Relaxed structures: NiCu3Al4

In NiCu3Al4, a fraction x of the Cu atoms was replaced by Co. Every composition used one cell of 16 atoms with 6 of these sites, and the atoms and the lattice relaxed.

NiCu3Al4 (Cmmm), relaxed in r2SCAN (VASP) (doubtful: the k-mesh, or the interpolation on it, may be too coarse):
{"group": "Cmmm", "cell": {"a": 5.959, "b": 11.613, "c": 2.899}, "sites": [["Al", "8p", 0.2421, 0.3776, 0], ["Cu", "2d", 0, 0, 0.5], ["Cu", "4j", 0, 0.246, 0.5], ["Ni", "2c", 0, 0.5, 0.5]]}

NiCu3Al4 (Cmmm), relaxed in PBEsol (VASP) (doubtful: the k-mesh, or the interpolation on it, may be too coarse):
{"group": "Cmmm", "cell": {"a": 5.969, "b": 11.61, "c": 2.899}, "sites": [["Al", "8p", 0.2421, 0.3776, 0], ["Cu", "2d", 0, 0, 0.5], ["Cu", "4j", 0, 0.2459, 0.5], ["Ni", "2c", 0, 0.5, 0.5]]}

Ni2CoCu5Al8 (Amm2), relaxed in PBEsol (VASP):
{"group": "Amm2", "cell": {"a": 5.862, "b": 5.822, "c": 11.569}, "sites": [["Al", "8f", 0.2536, 0.2381, 0.3756], ["Al", "8f", 0.2549, 0.2482, 0.6244], ["Co", "2b", 0.5, 0, 0.2474], ["Cu", "2a", 0, 0, 0.2462], ["Cu", "2a", 0, 0, 0.7526], ["Cu", "2a", 0, 0, 0.995], ["Cu", "2b", 0.5, 0, 0.0006], ["Cu", "2b", 0.5, 0, 0.7537], ["Ni", "2a", 0, 0, 0.5056], ["Ni", "2b", 0.5, 0, 0.499]]}

Ni2Co3Cu3Al8 (Amm2), relaxed in PBEsol (VASP):
{"group": "Amm2", "cell": {"a": 5.708, "b": 5.674, "c": 11.823}, "sites": [["Al", "8f", 0.2446, 0.2471, 0.3757], ["Al", "8f", 0.2472, 0.2485, 0.6243], ["Co", "2a", 0, 0, 0.7524], ["Co", "2a", 0, 0, 0.9952], ["Co", "2b", 0.5, 0, 0.2518], ["Cu", "2a", 0, 0, 0.244], ["Cu", "2b", 0.5, 0, 0.0055], ["Cu", "2b", 0.5, 0, 0.7484], ["Ni", "2a", 0, 0, 0.5082], ["Ni", "2b", 0.5, 0, 0.4944]]}

Ni2Co5CuAl8 (Amm2), spin-polarized, relaxed in PBEsol (VASP):
{"group": "Amm2", "cell": {"a": 5.675, "b": 5.692, "c": 11.481}, "sites": [["Al", "8f", 0.2524, 0.2435, 0.1244], ["Al", "8f", 0.253, 0.2487, 0.3756], ["Co", "2a", 0, 0, 0.0003], ["Co", "2a", 0, 0, 0.251], ["Co", "2b", 0.5, 0, 0.2508], ["Co", "2b", 0.5, 0, 0.7488], ["Co", "2b", 0.5, 0, 0.9974], ["Cu", "2a", 0, 0, 0.7499], ["Ni", "2a", 0, 0, 0.4985], ["Ni", "2b", 0.5, 0, 0.5032]]}

NiCo3Al4 (Cmmm), relaxed in r2SCAN (VASP):
{"group": "Cmmm", "cell": {"a": 5.664, "b": 11.386, "c": 2.82}, "sites": [["Al", "8p", 0.2475, 0.1258, 0], ["Co", "2d", 0, 0, 0.5], ["Co", "4j", 0, 0.2506, 0.5], ["Ni", "2c", 0, 0.5, 0.5]]}

NiCo3Al4 (Cmmm), relaxed in PBEsol (VASP):
{"group": "Cmmm", "cell": {"a": 5.655, "b": 11.445, "c": 2.815}, "sites": [["Al", "8p", 0.2471, 0.126, 0], ["Co", "2d", 0, 0, 0.5], ["Co", "4j", 0, 0.251, 0.5], ["Ni", "2c", 0, 0.5, 0.5]]}
